Relaxed structures: SiGe

A uniaxial stress strained SiGe along [11-20]. Positive strain is tensile. The atoms and the rest of the lattice relaxed, so that the only stress is the imposed one.

SiGe (P-6m2), -2% uniaxial strain along [11-20], relaxed in PBEsol (VASP):
{"group": "Amm2", "cell": {"a": 6.457, "b": 3.824, "c": 6.793}, "sites": [["Ge", "4c", 0.3096, 0, 0.6679], ["Si", "4c", 0.1828, 0, 0.9987]]}

SiGe (P-6m2), -1% uniaxial strain along [11-20], relaxed in PBEsol (VASP):
{"group": "Amm2", "cell": {"a": 6.449, "b": 3.863, "c": 6.776}, "sites": [["Ge", "4c", 0.3092, 0, 0.6673], ["Si", "4c", 0.1831, 0, 0.9994]]}

SiGe (P-6m2), +1% uniaxial strain along [11-20], relaxed in PBEsol (VASP):
{"group": "Amm2", "cell": {"a": 6.434, "b": 3.941, "c": 6.742}, "sites": [["Ge", "4c", 0.3085, 0, 0.334], ["Si", "4c", 0.1837, 0, 0.9994]]}

SiGe (P-6m2), +2% uniaxial strain along [11-20], relaxed in PBEsol (VASP):
{"group": "Amm2", "cell": {"a": 6.427, "b": 3.98, "c": 6.725}, "sites": [["Ge", "4c", 0.3081, 0, 0.3346], ["Si", "4c", 0.184, 0, 0.9988]]}

SiGe (P-6m2), +2% uniaxial strain along [11-20], other dimensions held, relaxed in PBEsol (VASP):
{"group": "Amm2", "cell": {"a": 6.442, "b": 3.98, "c": 6.759}, "sites": [["Ge", "4c", 0.3081, 0, 0.3343], ["Si", "4c", 0.184, 0, 0.999]]}
